Relaxed structures: PtPdSi2

Biaxial strain was applied to PtPdSi2 in the (010) plane. Positive strain is tensile. Indices refer to the conventional cell of the ordered crystal (Cc). The atoms and the rest of the lattice relaxed, so that the only stress is the imposed one.

PtPdSi2 (Cc), +1% biaxial strain in the (010) plane, relaxed in PBE (VASP):
{"group": "Cc", "cell": {"a": 7.172, "b": 12.032, "c": 5.696, "beta": 90.05}, "sites": [["Pd", "4a", 0.0022, 0.2818, 0.0006], ["Pd", "4a", 0.2516, 0.4721, 0.0024], ["Pt", "4a", 0.2481, 0.0295, 0.4962], ["Pt", "4a", 0.4984, 0.2748, 0.001], ["Si", "4a", 0.2464, 0.165, 0.1786], ["Si", "4a", 0.2549, 0.3351, 0.6795], ["Si", "4a", 0.4989, 0.0819, 0.8199], ["Si", "4a", 0.4994, 0.4119, 0.3218]]}

PtPdSi2 (Cc), +2% biaxial strain in the (010) plane, relaxed in PBE (VASP):
{"group": "Cc", "cell": {"a": 7.243, "b": 11.923, "c": 5.753, "beta": 90.05}, "sites": [["Pd", "4a", 0.002, 0.2815, 0.0022], ["Pd", "4a", 0.2517, 0.4723, 0.0014], ["Pt", "4a", 0.2481, 0.0294, 0.4943], ["Pt", "4a", 0.4986, 0.2747, 0.0024], ["Si", "4a", 0.2467, 0.1657, 0.1783], ["Si", "4a", 0.2546, 0.3341, 0.6806], ["Si", "4a", 0.4986, 0.0811, 0.8198], ["Si", "4a", 0.4997, 0.4129, 0.321]]}

PtPdSi2 (Cc), +3% biaxial strain in the (010) plane, relaxed in PBE (VASP):
{"group": "Cc", "cell": {"a": 7.314, "b": 11.817, "c": 5.809, "beta": 90.05}, "sites": [["Pd", "4a", 0.0018, 0.2812, 0.004], ["Pd", "4a", 0.2517, 0.4726, 0.0003], ["Pt", "4a", 0.248, 0.0293, 0.4921], ["Pt", "4a", 0.4987, 0.2745, 0.004], ["Si", "4a", 0, 0.0862, 0.8204], ["Si", "4a", 0.247, 0.1664, 0.1776], ["Si", "4a", 0.2543, 0.3332, 0.6815], ["Si", "4a", 0.4984, 0.0803, 0.8201]]}

PtPdSi2 (Cc), +3% biaxial strain in the (010) plane, other dimensions held, relaxed in PBE (VASP):
{"group": "Cc", "cell": {"a": 7.314, "b": 12.146, "c": 5.809, "beta": 90.05}, "sites": [["Pd", "4a", 0.0022, 0.2804, 0.0065], ["Pd", "4a", 0.2516, 0.4735, 0.9981], ["Pt", "4a", 0.2484, 0.0289, 0.4896], ["Pt", "4a", 0.4982, 0.2738, 0.0062], ["Si", "4a", 0.0005, 0.0875, 0.8186], ["Si", "4a", 0.2471, 0.1651, 0.1798], ["Si", "4a", 0.2541, 0.3344, 0.6828], ["Si", "4a", 0.498, 0.0816, 0.8184]]}
